Crystal record: TaNb5As2P4 (Imm2)

The starting structure is that of NbP (I4_1md), with 1/3 of the P replaced by As and 1/6 of the Nb replaced by Ta in one ordered arrangement.

The geometry is from PBEsol (VASP, 450 eV cutoff) under symmetry constraints. Values from the machine-learned potential SevenNet-0 follow a separate relaxation.

Computing times, on virtual CPUs of a shared server
Method | k-points | One run
PBEsol (VASP) | 9×9×9 | 2.8 min on 8 CPUs
SCAN (VASP) | 9×9×9 | 11 min on 6 CPUs
SevenNet-0 | n/a | under 1 s on 1 CPU
One run is the wall time to compute the 12-atom cell from scratch, at fixed geometry with those k-points, plus any analysis of its bands, orbitals and charges, which differs between methods.

The density of states is a broadened average over interpolated bands, and can be 20% or more from the value at the Fermi level itself. The formation energy's elemental references include orthorhombic P. The k-mesh alone can make changes of about 3% in the density of states, so its trend here is hardly resolved.

data_TaNb5As2P4
_symmetry_space_group_name_H-M 'Imm2'
_symmetry_Int_Tables_number 44
_cell_length_a 3.339
_cell_length_b 3.371
_cell_length_c 34.24
_cell_angle_alpha 90
_cell_angle_beta 90
_cell_angle_gamma 90
loop_
_atom_site_label
_atom_site_fract_x
_atom_site_fract_y
_atom_site_fract_z
P1 0 0 0.9726
P2 0 0 0.3042
P3 0 0.5 0.2224
P4 0 0 0.6409
As1 0.5 0 0.3882
As2 0.5 0 0.0566
Nb1 0 0 0.8304
Nb2 0 0.5 0.4177
Nb3 0.5 0 0.249
Nb4 0 0 0.4989
Nb5 0 0.5 0.0862
Ta1 0 0 0.1676

At 0 K, SevenNet-0 finds no imaginary vibration in a supercell of 48 atoms.

Property | Method and value
Formation energy (eV/atom) | PBEsol gives −0.964, SevenNet-0 gives −0.832
Volume per atom (Å³) | PBEsol gives 16.06, SevenNet-0 gives 16.81
Bulk modulus (GPa) | SevenNet-0 gives 175
Density of states within 0.4 eV of E_F (states/eV per atom) | PBEsol gives 0.26

It has no band gap in PBEsol, and the states at the Fermi level are mainly Nb d.